Relaxed structures: MoAu4

Biaxial strain was applied to MoAu4 in the (010) plane. Positive strain is tensile. The atoms and the rest of the lattice relaxed, so that the only stress is the imposed one.

MoAu4 (C2/m), -1% biaxial strain in the (010) plane, spin-polarized, relaxed in PBEsol (VASP):
{"group": "C2/m", "cell": {"a": 8.923, "b": 4.149, "c": 6.296, "beta": 134.69}, "sites": [["Au", "4i", 0.1051, 0.5, 0.808], ["Au", "4i", 0.205, 0, 0.6003], ["Mo", "2a", 0, 0, 0]]}

MoAu4 (C2/m), +1% biaxial strain in the (010) plane, spin-polarized, relaxed in PBEsol (VASP):
{"group": "C2/m", "cell": {"a": 9.103, "b": 4.026, "c": 6.424, "beta": 134.69}, "sites": [["Au", "4i", 0.1057, 0.5, 0.8089], ["Au", "4i", 0.205, 0, 0.5996], ["Mo", "2a", 0, 0, 0]]}

MoAu4 (C2/m), +2% biaxial strain in the (010) plane, spin-polarized, relaxed in PBEsol (VASP):
{"group": "C2/m", "cell": {"a": 9.193, "b": 3.963, "c": 6.487, "beta": 134.69}, "sites": [["Au", "4i", 0.1057, 0.5, 0.8092], ["Au", "4i", 0.2048, 0, 0.5993], ["Mo", "2a", 0, 0, 0]]}

MoAu4 (C2/m), +2% biaxial strain in the (010) plane, other dimensions held, spin-polarized, relaxed in PBEsol (VASP):
{"group": "C2/m", "cell": {"a": 9.193, "b": 4.088, "c": 6.487, "beta": 134.69}, "sites": [["Au", "4i", 0.1062, 0.5, 0.8101], ["Au", "4i", 0.206, 0, 0.6002], ["Mo", "2a", 0, 0, 0]]}
